Relaxed structures from a DFT study of Ni on Ga's site in Ga2O3 (C2/m); octahedral Ga site

They can include metastable forms, forms that only their symmetry keeps from distorting, and reference structures, such as a clean host or a free molecule. Many lattices were held, and may come from another functional.

A supercell with the defect (35 Ga, 1 Ni and 54 O atoms, charge -1, net moment 2 μB), relaxed in r2SCAN:
90
Lattice="0 9.1397 0 7.5287 4.5699 -5.651 -10.8849 0 -5.6579" pbc="T T T"
O -3.649 6.089 -9.922
O -3.654 9.138 -9.924
O -3.649 12.188 -9.923
Ga -2.623 4.569 -9.651
Ga -2.651 7.614 -9.639
Ga -2.651 10.663 -9.639
O -5.921 4.57 -9.095
O 0.153 6.152 -9.085
O -5.915 7.614 -9.1
O 0.225 9.14 -9.109
O -5.914 10.666 -9.1
O 0.154 12.128 -9.085
O -2.188 4.569 -7.863
O -2.205 7.625 -7.856
O -2.204 10.652 -7.857
Ga 0.685 6.095 -7.355
Ga 0.685 12.184 -7.355
Ga -5.452 4.569 -7.312
Ga -5.463 7.61 -7.31
Ga 0.692 9.139 -7.335
Ga -5.463 10.67 -7.311
O -4.446 3.049 -7.036
O 1.683 4.57 -7.028
O -4.447 6.091 -7.036
O 1.692 7.618 -7.019
O -4.47 9.14 -7.028
O 1.692 10.661 -7.019
Ga -8.674 1.516 -6.693
Ga -2.537 3.045 -6.708
Ga -8.686 4.569 -6.698
Ga 3.594 4.569 -6.704
Ga -2.538 6.093 -6.708
Ga -8.675 7.624 -6.692
Ga 3.599 7.616 -6.695
Ga -2.558 9.139 -6.692
Ga 3.599 10.662 -6.695
O -6.804 1.593 -6.04
O -0.643 3.046 -6.016
O -6.791 4.569 -6.014
O 5.491 4.569 -6.004
O -0.643 6.092 -6.016
O -6.804 7.546 -6.039
O 5.491 7.616 -6.003
O -0.647 9.139 -6.019
O 5.491 10.662 -6.004
O -8.902 9.14 -5.362
O -8.87 3.063 -5.312
O -2.705 4.569 -5.301
O -8.87 6.076 -5.312
O 3.432 6.091 -5.289
O -2.703 7.611 -5.299
O 3.435 9.139 -5.292
O -2.703 10.667 -5.299
O 3.432 12.187 -5.29
Ga -6.957 3.027 -4.609
Ga -0.815 4.569 -4.623
Ga -6.957 6.113 -4.609
Ga 5.328 6.091 -4.597
Ga -0.816 7.615 -4.618
Ni -6.97 9.14 -4.647
Ga 5.326 9.139 -4.595
Ga -0.816 10.663 -4.618
Ga 5.328 12.188 -4.598
O -5.03 3.045 -4.269
O 1.092 4.569 -4.286
O -5.03 6.092 -4.269
O 1.094 7.617 -4.283
O 1.094 10.66 -4.283
O -5.009 9.138 -4.242
Ga -4.046 1.513 -3.98
Ga 2.087 3.046 -3.988
Ga -4.041 4.569 -3.985
Ga 2.087 6.091 -3.987
Ga -4.046 7.624 -3.98
Ga 2.092 9.139 -3.987
O -1.174 3.048 -3.455
O -1.174 6.091 -3.455
O -1.171 9.14 -3.452
O -3.555 1.529 -2.198
O 2.538 3.05 -2.213
O -3.563 4.568 -2.205
O 2.537 6.088 -2.213
O -3.555 7.608 -2.198
O 2.575 9.139 -2.222
Ga -0.71 3.046 -1.675
Ga -0.71 6.093 -1.675
Ga -0.703 9.14 -1.67
O 0.287 1.527 -1.397
O 0.279 4.57 -1.386
O 0.287 7.613 -1.397

A supercell with the defect (63 Ga, 1 Ni and 96 O atoms, charge -1, net moment 2 μB), relaxed in r2SCAN:
160
Lattice="0 -12.1863 0 10.8849 0 5.6579 -2.7817 -6.0931 11.3065" pbc="T T T"
O -0.291 -10.665 1.391
O -0.297 -7.616 1.386
O -0.297 -4.57 1.386
O -0.291 -1.522 1.39
Ga 0.735 -12.186 1.658
Ga 0.709 -9.141 1.67
Ga 0.703 -6.093 1.668
Ga 0.709 -3.045 1.67
O 3.506 -10.604 2.228
O 3.581 -7.608 2.203
O 3.581 -4.578 2.203
O 3.506 -1.582 2.228
O 1.167 -6.093 3.448
O 1.159 -12.186 3.45
O 1.152 -9.131 3.454
O 1.152 -3.055 3.454
Ga 4.04 -10.662 3.958
Ga 4.048 -7.621 3.978
Ga 4.048 -4.565 3.979
Ga 4.04 -1.524 3.958
O 5.037 -12.186 4.288
O 5.047 -9.139 4.293
O 5.042 -6.093 4.28
O 5.047 -3.046 4.293
Ga 0.822 -13.71 4.605
Ga 6.951 -12.186 4.602
Ga 0.822 -10.662 4.605
Ga 6.954 -9.14 4.613
Ga 0.814 -7.614 4.611
Ga 6.951 -6.093 4.613
Ga 0.814 -4.572 4.611
Ga 6.954 -3.045 4.613
O 2.711 -13.71 5.3
O 8.85 -12.186 5.305
O 2.711 -10.662 5.3
O 8.849 -9.136 5.306
O 2.71 -7.616 5.294
O 8.843 -6.093 5.304
O 2.71 -4.57 5.294
O 8.849 -3.05 5.306
O 0.649 -12.186 6.013
O 6.793 -10.665 6.019
O 0.647 -9.137 6.014
O 6.789 -7.616 6.018
O 0.649 -6.093 6.01
O 6.789 -4.57 6.018
O 0.647 -3.049 6.014
O 6.793 -1.522 6.019
Ga 2.546 -12.187 6.696
Ga 8.688 -10.666 6.705
Ga 2.544 -9.143 6.699
Ga 8.681 -7.618 6.706
Ga 2.545 -6.093 6.703
Ga 8.681 -4.569 6.706
Ga 2.544 -3.044 6.699
Ga 8.688 -1.521 6.705
O -1.689 -13.707 7.025
O 4.456 -12.186 7.042
O -1.689 -10.666 7.025
O 4.457 -9.141 7.037
O -1.69 -7.616 7.02
O 4.458 -6.093 7.029
O -1.69 -4.571 7.02
O 4.457 -3.045 7.037
Ga -0.695 -15.233 7.32
Ga 5.454 -13.709 7.323
Ga -0.688 -12.186 7.323
Ga 5.454 -10.664 7.323
Ga -0.695 -9.14 7.321
Ga 5.45 -7.617 7.327
Ga -0.693 -6.093 7.319
Ga 5.45 -4.569 7.327
O 2.187 -13.708 7.863
O 8.322 -12.187 7.868
O 2.187 -10.665 7.863
O 8.322 -9.141 7.867
O 2.198 -7.619 7.858
O 8.319 -6.094 7.865
O 2.198 -4.568 7.858
O 8.322 -3.046 7.867
O -0.238 -15.227 9.093
O 5.925 -13.709 9.102
O -0.229 -12.186 9.101
O 5.925 -10.663 9.102
O -0.239 -9.145 9.093
O 5.922 -7.613 9.103
O -0.203 -6.093 9.082
O 5.922 -4.573 9.103
Ga 2.651 -13.71 9.644
Ga 8.798 -12.186 9.643
Ga 2.651 -10.662 9.644
Ga 8.795 -9.14 9.643
Ga 2.641 -7.622 9.649
Ga 8.782 -6.093 9.644
Ga 2.641 -4.565 9.649
Ga 8.795 -3.046 9.643
O 3.658 -15.23 9.921
O 9.789 -13.711 9.94
O 3.654 -12.186 9.927
O 9.789 -10.662 9.94
O 3.658 -9.143 9.922
O 9.783 -7.613 9.935
O 3.642 -6.093 9.924
O 9.783 -4.574 9.935
Ga -0.566 -16.764 10.27
Ga 5.562 -15.234 10.263
Ga -0.58 -13.712 10.265
Ga 5.562 -12.186 10.26
Ga -0.58 -10.66 10.266
Ga 5.562 -9.138 10.263
Ga -0.566 -7.608 10.271
Ga 5.549 -6.093 10.271
O 1.302 -16.684 10.924
O 1.316 -13.696 10.949
O 1.316 -10.676 10.949
O 1.302 -7.688 10.924
O 7.456 -15.23 10.951
O 7.456 -12.186 10.95
O 7.456 -9.143 10.951
O 7.448 -6.093 10.954
O -0.798 -6.093 11.603
O -0.761 -15.209 11.654
O 5.397 -13.707 11.664
O -0.75 -12.186 11.662
O 5.397 -10.665 11.664
O -0.761 -9.163 11.654
O 5.399 -7.624 11.665
O 5.399 -4.562 11.665
Ga 1.155 -12.186 12.346
Ni 1.133 -6.093 12.318
Ga 1.145 -15.256 12.359
Ga 7.286 -13.709 12.352
Ga 7.286 -10.664 12.352
Ga 1.145 -9.115 12.36
Ga 7.281 -7.617 12.358
Ga 7.281 -4.57 12.358
O 3.07 -15.231 12.692
O 3.072 -12.186 12.688
O 3.07 -9.141 12.692
O 3.093 -6.093 12.718
Ga 4.053 -16.765 12.984
Ga 4.061 -13.712 12.98
Ga 4.061 -10.66 12.98
Ga 4.053 -7.607 12.984
O 6.929 -15.229 13.514
O 6.925 -12.187 13.513
O 6.929 -9.145 13.514
O 6.929 -6.094 13.519
O 4.545 -16.747 14.765
O 4.535 -13.707 14.76
O 4.535 -10.665 14.76
O 4.545 -7.624 14.766
Ga 7.399 -15.232 15.293
Ga 7.391 -12.186 15.292
Ga 7.399 -9.141 15.294
Ga 7.406 -6.093 15.299
O 8.395 -16.751 15.569
O 8.388 -13.705 15.582
O 8.387 -10.668 15.582
O 8.395 -7.621 15.569

A supercell with the defect (35 Ga, 1 Ni and 54 O atoms, charge -1, net moment 2 μB), relaxed in HSE06:
90
Lattice="0 9.1259 0 7.529 4.563 -5.6313 -10.8985 0 -5.6559" pbc="T T T"
O -3.661 6.082 -9.909
O -3.666 9.126 -9.909
O -3.661 12.17 -9.909
Ga -2.647 4.563 -9.639
Ga -2.671 7.604 -9.624
Ga -2.671 10.647 -9.624
O -5.914 4.563 -9.075
O 0.172 6.149 -9.055
O -5.908 7.603 -9.08
O 0.241 9.126 -9.083
O -5.908 10.65 -9.08
O 0.173 12.104 -9.055
O -2.216 4.563 -7.854
O -2.232 7.614 -7.846
O -2.232 10.638 -7.846
Ga -5.455 4.563 -7.296
Ga 0.689 6.088 -7.331
Ga -5.465 7.598 -7.295
Ga 0.696 9.126 -7.314
Ga -5.465 10.655 -7.295
Ga 0.69 12.165 -7.33
O -4.458 3.045 -7.02
O 1.677 4.564 -7.006
O -4.458 6.082 -7.021
O 1.688 7.608 -6.995
O -4.482 9.126 -7.012
O 1.688 10.645 -6.994
Ga -8.688 1.513 -6.687
Ga -2.545 3.041 -6.699
Ga -8.699 4.563 -6.691
Ga 3.59 4.563 -6.687
Ga -2.545 6.084 -6.699
Ga -8.688 7.612 -6.687
Ga 3.596 7.606 -6.679
Ga -2.566 9.126 -6.683
Ga 3.596 10.646 -6.679
O -6.816 1.594 -6.044
O -0.651 3.042 -6.011
O -6.802 4.563 -6.015
O 5.488 4.563 -5.993
O -0.65 6.083 -6.011
O -6.816 7.532 -6.043
O 5.488 7.606 -5.993
O -0.653 9.126 -6.015
O 5.488 10.647 -5.994
O -8.917 9.126 -5.351
O -8.88 3.059 -5.298
O -2.708 4.563 -5.283
O -8.88 6.067 -5.298
O 3.432 6.082 -5.264
O -2.705 7.6 -5.282
O 3.435 9.126 -5.267
O -2.705 10.651 -5.281
O 3.432 12.17 -5.263
Ga -6.964 3.022 -4.6
Ga -0.818 4.563 -4.61
Ga -6.964 6.104 -4.6
Ga 5.327 6.082 -4.579
Ga -0.819 7.604 -4.606
Ni -6.974 9.126 -4.641
Ga 5.326 9.126 -4.576
Ga -0.82 10.648 -4.606
Ga 5.327 12.17 -4.579
O -5.031 3.041 -4.27
O 1.091 4.563 -4.279
O -5.031 6.084 -4.27
O 1.093 7.606 -4.275
O 1.093 10.645 -4.275
O -5.003 9.125 -4.24
Ga -4.056 1.512 -3.978
Ga 2.077 3.042 -3.979
Ga -4.053 4.562 -3.985
Ga 2.077 6.083 -3.979
Ga -4.056 7.613 -3.978
Ga 2.082 9.126 -3.98
O -1.158 3.044 -3.444
O -1.158 6.082 -3.444
O -1.156 9.126 -3.442
O -3.578 1.528 -2.198
O 2.517 3.047 -2.208
O -3.585 4.563 -2.208
O 2.517 6.079 -2.208
O -3.578 7.597 -2.198
O 2.555 9.126 -2.219
Ga -0.703 3.042 -1.667
Ga -0.703 6.085 -1.667
Ga -0.697 9.126 -1.663
O 0.283 1.525 -1.388
O 0.275 4.564 -1.377
O 0.282 7.602 -1.388

A supercell with the defect (35 Ga, 1 Ni and 54 O atoms, charge -1, net moment 2 μB), relaxed in PBEsol:
90
Lattice="0 9.148 0 7.5225 4.574 -5.6366 -10.8866 0 -5.6577" pbc="T T T"
O -3.652 6.094 -9.908
O -3.659 9.147 -9.91
O -3.652 12.201 -9.908
Ga -2.627 4.574 -9.636
Ga -2.66 7.621 -9.625
Ga -2.66 10.674 -9.625
O -5.933 4.575 -9.084
O 0.14 6.146 -9.079
O -5.925 7.622 -9.088
O 0.211 9.149 -9.092
O -5.924 10.677 -9.088
O 0.142 12.152 -9.078
O -2.186 4.573 -7.851
O -2.2 7.632 -7.847
O -2.2 10.663 -7.847
Ga -5.451 4.575 -7.305
Ga 0.682 6.099 -7.349
Ga -5.464 7.619 -7.301
Ga 0.691 9.149 -7.322
Ga -5.464 10.679 -7.301
Ga 0.682 12.198 -7.349
O -4.451 3.052 -7.028
O 1.676 4.575 -7.014
O -4.452 6.098 -7.028
O 1.685 7.624 -7.009
O -4.473 9.149 -7.022
O 1.685 10.674 -7.009
Ga -8.674 1.517 -6.691
Ga -2.54 3.048 -6.701
Ga -8.686 4.574 -6.696
Ga 3.588 4.573 -6.694
Ga -2.541 6.099 -6.701
Ga -8.674 7.631 -6.69
Ga 3.594 7.622 -6.686
Ga -2.56 9.147 -6.687
Ga 3.594 10.673 -6.686
O -6.805 1.586 -6.028
O -0.646 3.049 -6.007
O -6.791 4.574 -6.007
O 5.487 4.574 -5.989
O -0.645 6.098 -6.007
O -6.804 7.562 -6.027
O 5.488 7.623 -5.989
O -0.649 9.148 -6.008
O 5.488 10.673 -5.989
O -8.893 9.149 -5.355
O -8.871 3.066 -5.31
O -2.709 4.574 -5.294
O -8.871 6.083 -5.31
O 3.428 6.097 -5.279
O -2.708 7.62 -5.292
O 3.43 9.148 -5.282
O -2.708 10.676 -5.292
O 3.428 12.199 -5.279
Ni -6.974 9.149 -4.652
Ga -6.959 3.029 -4.602
Ga -0.816 4.575 -4.613
Ga -6.959 6.12 -4.601
Ga 5.325 6.097 -4.582
Ga -0.82 7.623 -4.607
Ga 5.321 9.149 -4.58
Ga -0.82 10.674 -4.607
Ga 5.325 12.201 -4.582
O -5.031 3.048 -4.264
O 1.091 4.573 -4.274
O -5.031 6.098 -4.264
O 1.092 7.624 -4.273
O 1.092 10.67 -4.273
O -5.024 9.147 -4.239
Ga -4.057 1.511 -3.977
Ga 2.082 3.049 -3.978
Ga -4.046 4.573 -3.981
Ga 2.082 6.098 -3.978
Ga -4.057 7.635 -3.977
Ga 2.086 9.147 -3.977
O -1.181 3.052 -3.449
O -1.181 6.097 -3.449
O -1.178 9.149 -3.446
O -3.549 1.53 -2.199
O 2.546 3.052 -2.207
O -3.556 4.573 -2.205
O 2.547 6.094 -2.207
O -3.549 7.616 -2.199
O 2.582 9.147 -2.216
Ga -0.705 3.049 -1.672
Ga -0.705 6.1 -1.673
Ga -0.699 9.149 -1.667
O 0.288 1.528 -1.393
O 0.28 4.575 -1.384
O 0.288 7.622 -1.393
